Computed properties of Ba3Cd3SbAs2H3 (R3)

Ba3Cd3SbAs2H3 was built from BaMgAsH (P3m1) by replacing 33.3% of the As by Sb in an ordered pattern, then replacing Mg by Cd.

Method
Structure relaxed by r2SCAN in our DFT code. Relaxed separately: the hybrid HSE06 (VASP) and PBEsol (our DFT code).

Computing times, on virtual CPUs of a shared AMD EPYC server
Method | k-points | One run
r2SCAN (our DFT code) | 4×4×4 | 70 s on 1 CPU
PBEsol (our DFT code) | 4×4×4 | 33 s on 1 CPU
r2SCAN+SOC (our DFT code) | 4×4×4 | 77 s on 2 CPUs
TM (VASP) | 4×4×4 | not given
HSE06 (VASP) | 3×3×3 | not given
HSEsol (our DFT code) | 3×3×3 | 58 s on 2 CPUs
One run is the wall time to compute the 12-atom cell from scratch, at fixed geometry with those k-points, plus any analysis of its bands, orbitals and charges, which differs between methods. Semilocal runs correct the energies, forces and stresses of HSE06 (VASP) and HSEsol (our DFT code) for a coarse k-mesh, and a single run's time leaves them out.

Spin-orbit coupling is left out of the properties listed below, though the crystal holds Sb. The HSE06 k-mesh is coarse, which can put its gap about 0.05 eV off.

Structure
The crystal is trigonal (R3). Its primitive cell in extended XYZ format, in Å:
12
Lattice="4.6198 0 5.2379 -2.3099 4.0009 5.2379 -2.3099 -4.0009 5.2379" pbc="T T T"
H -2.398 -1.315 5.666
H 0.027 2.582 5.666
H 2.37 -1.267 5.666
Cd -2.434 -1.287 7.596
Cd 0.022 2.536 7.596
Cd 2.413 -1.249 7.596
Sb 0 -2.667 8.1
As 2.31 1.334 8.298
As -2.31 1.334 8.212
Ba -4.547 0.001 10.44
Ba -0.035 -0.064 5.202
Ba -0.038 0.062 10.44

Stability
At 0 K, r2SCAN finds no imaginary vibration at the zone centre.

Properties
Property | r2SCAN | HSE06 | PBEsol
Band gap (eV) | 1.39 | 1.72 | 1.01
Formation energy (eV/atom) | −0.790 | −0.739 | −0.669
Volume per atom (Å³) | 24.20 | 24.24 | 23.02
Mean static permittivity | 17.7 | n/a | n/a
Bulk modulus (GPa) | n/a | n/a | 44
Harmonic-mean electron mass (m_e) | 0.173 | n/a | 0.152

In r2SCAN the gap is direct. The hybrid HSEsol in our DFT code disagrees on the harmonic-mean electron mass, giving 0.266 m_e.